Relaxed structures: ScAlO3

In ScAlO3, every Al atom was replaced by Ga, Y or In. Each began in the structure of ScAlO3, and the atoms and the lattice relaxed within its symmetry.

ScAlO3 (R-3), relaxed in PBEsol (VASP):
{"group": "R-3", "cell": {"a": 5.109, "c": 12.886}, "sites": [["Al", "3a", 0, 0, 0], ["Al", "3b", 0, 0, 0.5], ["O", "18f", 0.0125, 0.4012, 0.2552], ["Sc", "6c", 0, 0, 0.2793]]}

ScAlO3 (R-3), relaxed in AM05 (Quantum ESPRESSO):
{"group": "R-3", "cell": {"a": 5.116, "c": 13.0}, "sites": [["Al", "3a", 0, 0, 0], ["Al", "3b", 0, 0, 0.5], ["O", "18f", 0.0133, 0.3999, 0.2555], ["Sc", "6c", 0, 0, 0.2817]]}

ScGaO3 (R-3), relaxed in PBEsol (VASP):
{"group": "R-3", "cell": {"a": 5.234, "c": 13.617}, "sites": [["Ga", "3a", 0, 0, 0], ["Ga", "3b", 0, 0, 0.5], ["O", "18f", 0.0191, 0.6295, 0.2576], ["Sc", "6c", 0, 0, 0.2898]]}

ScYO3 (R-3), relaxed in PBEsol (VASP):
{"group": "R-3", "cell": {"a": 5.55, "c": 15.858}, "sites": [["O", "18f", 0.0054, 0.7034, 0.4022], ["Sc", "6c", 0, 0, 0.3069], ["Y", "3a", 0, 0, 0], ["Y", "3b", 0, 0, 0.5]]}

ScInO3 (R-3), relaxed in AM05 (Quantum ESPRESSO):
{"group": "R-3", "cell": {"a": 5.45, "c": 15.204}, "sites": [["In", "3a", 0, 0, 0], ["In", "3b", 0, 0, 0.5], ["O", "18f", 0.0055, 0.3013, 0.5954], ["Sc", "6c", 0, 0, 0.3035]]}

ScGaO3 (R-3), held on the lattice of ScAlO3, relaxed in PBEsol (VASP):
{"group": "R-3", "cell": {"a": 5.109, "c": 12.885}, "sites": [["Ga", "3a", 0, 0, 0], ["Ga", "3b", 0, 0, 0.5], ["O", "18f", 0.0135, 0.6235, 0.2553], ["Sc", "6c", 0, 0, 0.2812]]}
